Relaxed structures: CdPTe3

Biaxial strain was applied to CdPTe3 in the (001) plane. Positive strain is tensile. Indices refer to the conventional cell of the ordered crystal (C2/m). The atoms and the rest of the lattice relaxed, so that the only stress is the imposed one.

CdPTe3 (C2/m), unstable to distortion according to a learned potential, relaxed in PBE+D3(BJ) (GPAW):
{"group": "C2/m", "cell": {"a": 6.967, "b": 12.064, "c": 7.434, "beta": 107.79}, "sites": [["Cd", "4g", 0, 0.3326, 0], ["P", "4i", 0.0515, 0, 0.1618], ["Te", "4i", 0.2483, 0, 0.7329], ["Te", "8j", 0.2463, 0.3328, 0.7304]]}

CdPTe3 (C2/m), +1.2% biaxial strain in the (001) plane, relaxed in PBE+D3(BJ) (GPAW):
{"group": "C2/m", "cell": {"a": 7.049, "b": 12.211, "c": 7.403, "beta": 108.12}, "sites": [["Cd", "4g", 0, 0.3324, 0], ["P", "4i", 0.0515, 0, 0.1623], ["Te", "4i", 0.2471, 0, 0.7349], ["Te", "8j", 0.2482, 0.334, 0.7313]]}

CdPTe3 (C2/m), +2.4% biaxial strain in the (001) plane, relaxed in PBE+D3(BJ) (GPAW):
{"group": "C2/m", "cell": {"a": 7.133, "b": 12.356, "c": 7.368, "beta": 108.5}, "sites": [["Cd", "4g", 0, 0.3317, 0], ["P", "4i", 0.0514, 0, 0.1631], ["Te", "4i", 0.2458, 0, 0.7368], ["Te", "8j", 0.2497, 0.3352, 0.7312]]}

CdPTe3 (C2/m), +3.6% biaxial strain in the (001) plane, relaxed in PBE+D3(BJ) (GPAW):
{"group": "C2/m", "cell": {"a": 7.217, "b": 12.501, "c": 7.333, "beta": 108.89}, "sites": [["Cd", "4g", 0, 0.3309, 0], ["P", "4i", 0.0512, 0, 0.1638], ["Te", "4i", 0.245, 0, 0.7392], ["Te", "8j", 0.2485, 0.1636, 0.269]]}

CdPTe3 (C2/m), +3.6% biaxial strain in the (001) plane, other dimensions held, relaxed in PBE+D3(BJ) (GPAW):
{"group": "C2/m", "cell": {"a": 7.217, "b": 12.5, "c": 7.459, "beta": 108.38}, "sites": [["Cd", "4g", 0, 0.332, 0], ["P", "4i", 0.0507, 0, 0.1613], ["Te", "4i", 0.245, 0, 0.7411], ["Te", "8j", 0.2472, 0.1636, 0.2638]]}
